Ba3RuFeO6 (R-3c)

The starting structure is that of Sr3NiIrO6 (R-3c), with Ni replaced by Fe, Sr replaced by Ba, and Ir replaced by Ru.

Method
VASP relaxed the atoms and the lattice in PBE+U, with PBE PAW potentials (O, Fe_pv, Ru_pv, Ba_sv_GW), a 520 eV cutoff, Gaussian smearing of 0.05 eV, U = 5.3 eV on Fe d and 3×3×3 k-points along the computed cell's own vectors. r2SCAN was run once at that geometry, with no U, from the same starting spins. The spins are collinear and spin–orbit coupling is left out, so no moment has an orbital part. An atom's moment is the part within a sphere round it, so the atoms' moments needn't add up to the cell's. In a test, such moments on V to Ni lay typically 0.2 to 0.4 μB from measured ordered moments. In a test, a search of spin orders like the one below ended with antiparallel spins for three in four known antiferromagnets, and with parallel ones for seven in eight ferromagnets.

Computing times, on virtual CPUs of a shared Intel Xeon server
Method | k-points | Work | Runs | Total CPU time
PBE+U (VASP) | 3×3×3 | 1 cell of 22 atoms, relaxed | 5 | 4.4 h
r2SCAN (VASP) | 3×3×3 | 1 cell of 22 atoms, fixed geometry | 1 | 27 min
A total includes any relaxation, mostly from another method's geometry, and further runs for band edges, spin states, other properties or references, whose cells and meshes can differ.

In a metal, r2SCAN tends to overstate moments. The PBE+U formation energy is against the pure elements, each relaxed by the same method but with no U on Fe. It includes the fitted corrections of Wang et al. (2021) that the Materials Project uses: −0.687 eV for each O and −2.256 eV for each Fe. In a test on known compounds, such values lay typically 0.05 eV per atom from measured enthalpies, and over 0.18 in one case of ten. It doesn't show whether the crystal is stable against other compounds.

Results
Net spin moment of the 22-atom cell: PBE+U gives 12.00 μB, r2SCAN gives 12.00 μB
Formation energy: PBE+U gives −2.374 eV/atom
Volume: PBE+U gives 15.65 Å³ per atom

In PBE+U the state given has parallel spins, and no gap or one of under 0.1 eV. Its spins started with sizes of 5 μB on Fe and 2 μB on Ru. The crystal was first relaxed from a start with parallel spins, and two other patterns of signs were then tried at that geometry. The first state is the one given. The nearest other had parallel spins, with a net moment of 8.00 μB for this cell, and lay 62 meV per atom of Fe or Ru above it. An order that wasn't tried may lie lower. The relaxation kept the symmetry of the atoms and their starting spins. Any distortions of under 0.02 Å were then averaged out.

Structure
The crystal is trigonal (R-3c). Its 22-atom cell in extended XYZ format, in Å:
22
Lattice="5.1357 2.9651 3.7695 -5.1357 2.9651 3.7695 0 -5.9302 3.7695" pbc="T T T"
O 0.933 -4.63 5.044
O -4.476 1.507 5.044
O 3.543 3.123 5.044
O 0.66 1.458 4.38
O 0.933 -1.301 4.38
O -1.593 -0.158 4.38
O -0.933 4.63 6.265
O 4.476 -1.507 6.265
O -3.543 -3.123 6.265
O -0.66 -1.458 6.928
O 1.593 0.158 6.928
O -0.933 1.301 6.928
Fe 0 0 2.827
Fe 0 0 8.481
Ru 0 0 0
Ru 0 0 5.654
Ba -3.275 -0.257 6.597
Ba -1.415 -2.965 4.712
Ba 1.86 -2.708 6.597
Ba 3.275 0.257 4.712
Ba -1.86 2.708 4.712
Ba 1.415 2.965 6.597

Spin moments in μB, in the same order of atoms:
PBE+U: 0.09 0.09 0.09 0.09 0.09 0.09 0.09 0.09 0.09 0.09 0.09 0.09 3.84 3.84 1.40 1.40 0.00 0.00 0.00 0.00 0.00 0.00
r2SCAN: 0.13 0.13 0.13 0.13 0.13 0.13 0.13 0.13 0.13 0.13 0.13 0.13 3.83 3.83 1.25 1.25 0.00 0.00 0.00 0.00 0.00 0.00